Relaxed structures: CeS

Films of CeS with (110) faces were cut to different thicknesses. Each has the bulk's composition, and bare surfaces. The in-plane lattice was held at the bulk's, and all atoms relaxed.

The (110) surface of CeS (Fm-3m), 4.0 Å film, relaxed in PBE:
4
Lattice="4.0217 0 0 0 5.6875 0 0 0 15.0108" pbc="T T F"
S 2.011 0 6.395
Ce 2.011 2.844 6.739
Ce 0 0 8.272
S 0 2.844 8.616

The (110) surface of CeS (Fm-3m), 10.1 Å film, relaxed in PBE:
10
Lattice="4.0217 0 0 0 5.6875 0 0 0 21.0433" pbc="T T F"
S 2.011 0 6.442
Ce 2.011 2.844 6.668
Ce 0 0 8.473
S 0 2.844 8.525
S 2.011 0 10.522
Ce 2.011 2.844 10.522
S 0 2.844 12.518
Ce 0 0 12.57
Ce 2.011 2.844 14.375
S 2.011 0 14.602

The (110) surface of CeS (Fm-3m), 16.1 Å film, relaxed in PBE:
16
Lattice="4.0217 0 0 0 5.6875 0 0 0 27.0758" pbc="T T F"
S 2.011 0 6.442
Ce 2.011 2.844 6.673
Ce 0 0 8.476
S 0 2.844 8.525
S 2.011 0 10.518
Ce 2.011 2.844 10.513
Ce 0 0 12.533
S 0 2.844 12.532
S 2.011 0 14.544
Ce 2.011 2.844 14.543
Ce 0 0 16.563
S 0 2.844 16.558
S 2.011 0 18.551
Ce 2.011 2.844 18.6
Ce 0 0 20.402
S 0 2.844 20.634

The (110) surface of CeS (Fm-3m), 22.1 Å film, relaxed in PBE:
22
Lattice="4.0217 0 0 0 5.6875 0 0 0 33.1083" pbc="T T F"
S 2.011 0 6.443
Ce 2.011 2.844 6.674
Ce 0 0 8.476
S 0 2.844 8.525
S 2.011 0 10.519
Ce 2.011 2.844 10.512
Ce 0 0 12.535
S 0 2.844 12.53
S 2.011 0 14.542
Ce 2.011 2.844 14.545
Ce 0 0 16.554
S 0 2.844 16.554
S 2.011 0 18.566
Ce 2.011 2.844 18.563
Ce 0 0 20.573
S 0 2.844 20.578
S 2.011 0 22.589
Ce 2.011 2.844 22.596
Ce 0 0 24.632
S 0 2.844 24.583
Ce 2.011 2.844 26.434
S 2.011 0 26.665
